Relaxed structures: NaBaZrNbO6

One point defect at a time was put into NaBaZrNbO6: O interstitial; Na interstitial. The perfect cell has 30 atoms. Its lattice was held, and the atoms relaxed.

NaBaZrNbO6 (F-43m), relaxed in r2SCAN (VASP):
{"group": "F-43m", "cell": {"a": 8.177}, "sites": [["Ba", "4c", 0.25, 0.25, 0.25], ["Na", "4d", 0.25, 0.25, 0.75], ["Nb", "4b", 0, 0, 0.5], ["O", "24f", 0, 0, 0.2564], ["Zr", "4a", 0, 0, 0]]}

A neutral O interstitial in NaBaZrNbO6 (F-43m), 30-atom cell, spin-polarized, relaxed in r2SCAN (VASP):
31
Lattice="-4.0883 0 4.0883 -4.0883 0 -4.0883 0 -12.265 -4.0883" pbc="T T T"
O -3.966 -8.333 -6.186
O -1.991 -8.333 -4.21
Nb -4.088 -12.257 -4.088
O -4.088 -10.342 -4.088
Zr -4.088 -8.16 -4.088
O -4.088 -6.139 -4.088
Nb -4.088 -4.077 -4.088
O -4.088 -2.156 -4.088
O -6.186 -8.333 -3.966
O -4.072 -4.155 -2.096
Ba -2.044 -10.259 -2.044
Na -6.133 -10.003 -2.044
O -4.21 -8.333 -1.991
O -2.044 -7.627 -2.044
Ba -6.133 -6.145 -2.044
Na -2.044 -5.463 -2.044
Ba -2.044 -1.997 -2.044
Na -6.133 -1.848 -2.044
O -4.103 -0.098 -1.991
Zr -4.088 -12.252 0
O -4.088 -10.247 0
Nb -4.088 -8.184 0
O -4.088 -6.262 0
O -6.184 -4.155 0.017
O -1.993 -4.155 -0.017
Zr -4.088 -4.064 0
O -4.088 -2.057 0
O -6.079 -0.098 -0.015
O -2.097 -0.098 0.015
O -4.074 -0.098 1.991
O -4.105 -4.155 2.096

A neutral O interstitial in NaBaZrNbO6 (F-43m), 30-atom cell, spin-polarized, relaxed in PBEsol (VASP):
31
Lattice="-4.0726 0 4.0726 -4.0726 0 -4.0726 0 -12.2179 -4.0726" pbc="T T T"
O -3.943 -8.295 -6.162
O -1.984 -8.295 -4.203
Nb -4.073 -12.207 -4.073
O -4.073 -10.289 -4.073
Zr -4.073 -8.124 -4.073
O -4.073 -6.104 -4.073
Nb -4.073 -4.058 -4.073
O -4.073 -2.135 -4.073
O -6.162 -8.295 -3.943
O -4.06 -4.131 -2.086
Ba -2.036 -10.22 -2.036
Na -6.109 -10.031 -2.036
O -4.203 -8.295 -1.984
O -2.036 -7.652 -2.036
Ba -6.109 -6.112 -2.036
Na -2.036 -5.494 -2.036
Ba -2.036 -1.986 -2.036
Na -6.109 -1.866 -2.036
O -4.081 -0.089 -1.985
Zr -4.073 -12.202 0
O -4.073 -10.197 0
Nb -4.073 -8.145 0
O -4.073 -6.224 0
O -6.159 -4.131 0.012
O -1.986 -4.131 -0.012
Zr -4.073 -4.045 0
O -4.073 -2.039 0
O -6.057 -0.089 -0.009
O -2.088 -0.089 0.009
O -4.064 -0.089 1.985
O -4.085 -4.131 2.086

A neutral Na interstitial in NaBaZrNbO6 (F-43m), 30-atom cell, relaxed in r2SCAN (VASP):
31
Lattice="-4.0883 0 4.0883 -4.0883 0 -4.0883 0 -12.265 -4.0883" pbc="T T T"
O -4.098 -8.267 -6.179
O -4.088 -10.344 -4.088
O -6.179 -8.267 -4.098
Zr -4.088 -8.28 -4.088
O -1.998 -8.267 -4.079
O -4.088 -6.148 -4.088
Nb -4.088 -4.116 -4.088
O -4.088 -2.151 -4.088
Zr -4.088 -0.066 -4.088
O -4.079 -4.13 -2.09
Ba -2.044 -10.426 -2.044
Na -6.133 -10.311 -2.044
O -4.079 -8.267 -1.998
Na -2.044 -7.31 -2.044
Ba -6.133 -6.199 -2.044
Na -2.044 -5.081 -2.044
Na -6.133 -2.091 -2.044
Ba -2.044 -1.97 -2.044
O -4.088 -0.066 -1.998
O -4.088 -10.246 0
Nb -4.088 -8.281 0
O -4.088 -6.248 0
O -6.179 -4.13 0.009
Zr -4.088 -4.117 0
O -1.998 -4.13 -0.009
O -4.088 -2.053 0
O -6.086 -0.066 0
Nb -4.088 -0.066 0
O -2.09 -0.066 0
O -4.089 -0.066 1.998
O -4.097 -4.13 2.09

A neutral Na interstitial in NaBaZrNbO6 (F-43m), 30-atom cell, relaxed in PBEsol (VASP):
31
Lattice="-4.0726 0 4.0726 -4.0726 0 -4.0726 0 -12.2179 -4.0726" pbc="T T T"
O -4.075 -8.239 -6.154
O -4.073 -10.305 -4.073
O -6.154 -8.239 -4.075
Zr -4.073 -8.247 -4.073
O -1.991 -8.239 -4.071
O -4.073 -6.125 -4.073
Nb -4.073 -4.101 -4.073
O -4.073 -2.141 -4.073
Zr -4.073 -0.066 -4.073
O -4.07 -4.111 -2.082
Ba -2.036 -10.398 -2.036
Na -6.109 -10.247 -2.036
O -4.071 -8.239 -1.991
Na -2.036 -7.296 -2.036
Ba -6.109 -6.174 -2.036
Na -2.036 -5.054 -2.036
Na -6.109 -2.096 -2.036
Ba -2.036 -1.951 -2.036
O -4.073 -0.066 -1.991
O -4.073 -10.209 0
Nb -4.073 -8.248 0
O -4.073 -6.225 0
O -6.154 -4.111 0.002
Zr -4.073 -4.101 0
O -1.991 -4.111 -0.002
O -4.073 -2.045 0
O -6.064 -0.066 0
Nb -4.073 -0.066 0
O -2.082 -0.066 0
O -4.072 -0.066 1.991
O -4.075 -4.111 2.082
